Crystal record: Cs2NaRhCl6 (Fm-3m)

The starting structure is a calculated one from the Alexandria database (agm002347522).

r2SCAN: meta-GGA DFT (VASP), gave the structure
HSE06: hybrid DFT (Quantum ESPRESSO), at the r2SCAN geometry

Computing times, on virtual CPUs of a shared Intel Xeon server
Method | k-points | One run
r2SCAN (VASP) | 4×4×4 | not given
rSCAN (VASP) | 4×4×4 | not given
TM (VASP) | 4×4×4 | not given
HSE06 (Quantum ESPRESSO) | 2×2×2 | 3.4 min on 6 CPUs
PBEsol0 (VASP) | 2×2×2 | not given
PBEsol+DMFT (w2dynamics) | 6×6×6 | not given
One run is the wall time to compute the 10-atom cell from scratch, at fixed geometry with those k-points, plus any analysis of its bands, orbitals and charges, which differs between methods. Semilocal runs correct the energies, forces and stresses of PBEsol0 (VASP) for a coarse k-mesh, and a single run's time leaves them out. DMFT's k-points and times are for primitive cells, which can have fewer atoms, and one run covers its bands and all the iterations of its loop.

For the thermal conductivity, force constants were fitted to randomly displaced supercells, with k-meshes of their own, for the phonons' Boltzmann equation with three-phonon, four-phonon and isotope scattering. The crystal is perfect, ordered and at its 0 K volume, and conduction and scattering by electrons are left out. With r2SCAN or PBEsol, half of about 90 measured crystals came within a fifth and nine in ten within a factor of 2, not counting the softest and most anharmonic, for which no value is given. Heat that tunnels between modes is added, by Wigner's formula. Where no program gave Born charges under r2SCAN, PBEsol's were used, which in eleven tests changed a value by up to 4%. Where vibrations are sensitive to thermal motion, as here, PBEsol has typically come out a sixth too low. A random alloy can conduct several times less than an ordered one, and tens of times less if its masses differ widely.

The crystal is cubic, Fm-3m (No. 225), with a = 10.285 Å. Its sites are Na 4a (0, 0, 0); Cl 24e (0, 0, 0.2700); Rh 4b (0, 0, 1/2); Cs 8c (1/4, 1/4, 1/4).

Property | Method and value
Band gap (eV) | r2SCAN gives 1.71, HSE06 gives 2.89
Formation energy (eV/atom) | r2SCAN gives −1.717
Volume per atom (Å³) | r2SCAN gives 27.20
Mean lattice thermal conductivity at 300 K (W/(m K)) | r2SCAN gives 0.835

In r2SCAN the gap is direct; the valence edge is mainly Rh d and Cl p; the conduction edge is mainly Rh d and Cl p. LDA in the program GPAW disagrees on the volume per atom, giving 24.69 Å³. The hybrid PBEsol0 in the program VASP disagrees on the band gap, giving 3.83 eV. Dynamical mean-field theory (PBEsol+DMFT in w2dynamics; U = 4.5 eV and J = 0.67 eV on Rh d; a static U of 4 eV on Cl p) describes the paramagnet at 600 K. Such results depend on U and J, and a gap is typically 0.6 eV off. The paramagnet is an insulator, whose states are 70% Rh d just below the gap and 57% just above. It has a gap of about 1.9 eV and no large unscreened d moment.

A sample of this composition has been made, with a cell that fits R-3m (Liu et al., 2024).

At 0 K, PBEsol in the program VASP finds no imaginary vibration at the zone centre.